Trigonal BaIrNiAg from first principles

BaIrNiAg was modelled from BaIrNiCu (R3m) by replacing Cu by Ag.

How was it computed?
r2SCAN: meta-GGA DFT (our DFT code), gave the structure
HSE06: hybrid DFT (our DFT code), relaxed for itself

Computing times, on virtual CPUs of a shared AMD EPYC server
Method | k-points | One run
r2SCAN (our DFT code) | 10×10×10 | 89 s on 1 CPU
r2SCAN+rVV10 (our DFT code) | 10×10×10 | 56 s on 1 CPU
HSE06 (our DFT code) | 8×8×8 | 58 s on 6 CPUs
HSE12+SOC (our DFT code) | 8×8×8 | 3.3 min on 16 CPUs
PBEsol+DMFT (w2dynamics) | 10×10×10 | not given
One run is the wall time to compute the 4-atom cell from scratch, at fixed geometry with those k-points, plus any analysis of its bands, orbitals and charges, which differs between methods. DMFT's k-points and times are for primitive cells, which can have fewer atoms, and one run covers its bands and all the iterations of its loop.

The properties listed below are for a state with no moment on Ni. The plasma energy is the unscreened one, from the bands' slopes on the Fermi surface, which was sampled on a fine grid of its own, and not on the k-mesh. It is not the plasmon's energy, which is shifted by transitions between bands. Among metals that have been measured, Drude fits to optical data mostly come within 10% of such values for simple and noble metals. They are up to about 40% lower for transition metals and their compounds, and lower still for strongly correlated ones. The mean over directions is a root mean square. Spin-orbit coupling can matter with Ir: in tests on metals with 5d elements, it lowered the plasma energy by 5% typically and 17% at most. The resistivity is only the part that phonons cause in a perfect, ordered crystal, by the Boltzmann equation with harmonic phonons and no thermal expansion. In tests, half of 74 compounds measured 1.1 to 2 times r2SCAN's value, or 1.2 to 2.1 times PBEsol's, in part from their defects. A quarter measured more, carbides often several times as much, and a few about a third less than was computed. Spin-orbit coupling is left out, and can matter with Ir: in tests with Ta, W, Re, Ir and Pt, leaving it out put the resistivity 4 to 36% low. The mean over directions is the inverse of the mean conductivity, and is near a polycrystal's value. HSE06 tends to make a metal's bands too wide and its moments too large, so a GGA is often nearer to measurement.

Where are the atoms?
The crystal is trigonal (R3m). Its primitive cell in POSCAR format:
BaIrNiAg
1.0
2.1664 3.7523 0
-2.1664 3.7523 0
0 -2.5016 5.5473
Ni Ag Ba Ir
1 1 1 1
Direct
0.8115 0.8115 0.4344
0.1991 0.1991 0.5974
0.0051 0.0051 0.0152
0.4792 0.4792 0.4376

What does the calculation predict?
Property | r2SCAN | HSE06
Formation energy (eV/atom) | 0.024 | 0.086
Volume per atom (Å³) | 22.55 | 22.46
Resistivity from phonons at 300 K (mean over directions), in μΩ cm | 19.9 | n/a
Drude plasma energy (mean over directions), in eV | 2.60 | n/a

It has no band gap in r2SCAN, and the states at the Fermi level are mainly Ir d and Ni d. It has none in HSE06 or HSE12+SOC either. Local-orbital LDA in the program SIESTA disagrees on the volume per atom, giving 20.87 Å³. Dynamical mean-field theory (PBEsol+DMFT in w2dynamics; U = 8.5 eV and J = 0.93 eV on Ni d) describes the paramagnet at 600 K. Such results depend on U and J. The paramagnet is a Fermi liquid. It has a mass enhancement of 1.4 and no large unscreened d moment.

What is known of its stability?
At 0 K, r2SCAN finds no imaginary vibration in a supercell of 256 atoms. In r2SCAN it is unstable against its elements.